Tetragonal Ge5S4Se from first principles

Ge5S4Se was derived from Pb5S4Se (I4/m; itself made from PbS by substitution) by replacing Pb by Ge.

VASP relaxed the cell in PBEsol, with PBE PAW potentials (S, Ge_d, Se), a 500 eV cutoff, Gaussian smearing of 0.02 eV. A copy was also relaxed with the machine-learned potential PET-OMat-S.

Computing times, on virtual CPUs of a shared Intel Xeon server
Method | k-points | One run
PBEsol (VASP) | 5×5×5 | 2.2 min on 1 CPU
MGGAC (VASP) | 5×5×5 | 5.3 min on 1 CPU
PET-OMat-S | n/a | under 1 s on 1 CPU
One run is the wall time to compute the 10-atom cell from scratch, at fixed geometry with those k-points, plus any analysis of its bands, orbitals and charges, which differs between methods.

A machine-learned potential finds that this structure, once disturbed, distorts and gains at least 31 meV per atom. The formation energy's elemental references include the S8 molecule.

Formation energy (eV/atom): PBEsol gives −0.259, PET-OMat-S gives −0.200
Volume per atom (Å³): PBEsol gives 19.53, PET-OMat-S gives 20.75
Bulk modulus (GPa): PBEsol gives 70
Shear modulus (GPa): PBEsol gives 50
Debye temperature from elasticity (K): PBEsol gives 391

It has no band gap in PBEsol.

At 0 K, PET-OMat-S finds it unstable, with imaginary vibration at the zone centre (down to 128i cm⁻¹).

The crystal is tetragonal (I4/m). Its primitive cell in POSCAR format:
Ge5S4Se
1.0
-4.2569 4.2569 2.695
4.2569 -4.2569 2.695
4.2569 4.2569 -2.695
S Se Ge
4 1 5
Direct
0.7997 0.3978 0.1975
0.6022 0.7997 0.402
0.3978 0.2003 0.598
0.2003 0.6022 0.8025
0 0 0
0.896 0.6939 0.5899
0.6939 0.104 0.7979
0.5 0.5 0
0.3061 0.896 0.2021
0.104 0.3061 0.4101